Computed properties of Nb12Cu3Pb (Fm-3)

Nb12Cu3Pb was derived from Nb3Au (Pm-3n) by replacing Au by Cu, then replacing 25% of the Cu by Pb in an ordered pattern.

Method
r2SCAN: meta-GGA DFT (our DFT code), gave the structure
HSE06: hybrid DFT (our DFT code), relaxed for itself
PBEsol: plane-wave DFT (Quantum ESPRESSO), relaxed for itself
PET-MAD-S 1.6: machine-learned potential, relaxed for itself

Computing times, on virtual CPUs of a shared AMD EPYC server
Method | k-points | One run
r2SCAN (our DFT code) | 7×7×7 | 93 s on 1 CPU
r2SCAN (VASP) | 7×7×7 | not given
PBEsol (Quantum ESPRESSO) | 7×7×7 | not given
r2SCAN+SOC (our DFT code) | 7×7×7 | 76 s on 4 CPUs
HSEsol (our DFT code) | 7×7×7 | 61 s on 16 CPUs
HSE06 (our DFT code) | 7×7×7 | 78 s on 16 CPUs
PET-MAD-S 1.6 | n/a | under 1 s on 1 CPU
One run is the wall time to compute the 16-atom cell from scratch, at fixed geometry with those k-points, plus any analysis of its bands, orbitals and charges, which differs between methods.

HSE06 tends to make a metal's bands too wide and its moments too large, so a GGA is often nearer to measurement. The density of states is a broadened average over interpolated bands, and can be 20% or more from the value at the Fermi level itself.

Structure
{"space_group": "Fm-3 (No. 202)", "abc_angstrom": [10.34, 10.34, 10.34], "angles": [90, 90, 90], "sites": [["Nb", "48h", 0, 0.2591, 0.1274], ["Pb", "4a", 0, 0, 0], ["Cu", "4b", 0, 0, 0.5], ["Cu", "8c", 0.25, 0.25, 0.25]]}

Properties
Method | Formation energy (eV/atom) | Volume per atom (Å³) | Bulk modulus (GPa) | Density of states within 0.4 eV of E_F (states/eV per atom)
r2SCAN | 0.088 | 17.28 | n/a | 1.19
HSE06 | 0.124 | 17.15 | n/a | 0.99
PBEsol | 0.094 | 16.81 | n/a | 1.21
PET-MAD-S 1.6 | 0.093 | 17.43 | 136 | n/a

It has no band gap in r2SCAN, and the states at the Fermi level are mainly Nb d. It has none in HSEsol or HSE06 either.

Stability
At 0 K, PET-MAD-S 1.6 finds no imaginary vibration at the zone centre. In r2SCAN it is unstable against its elements.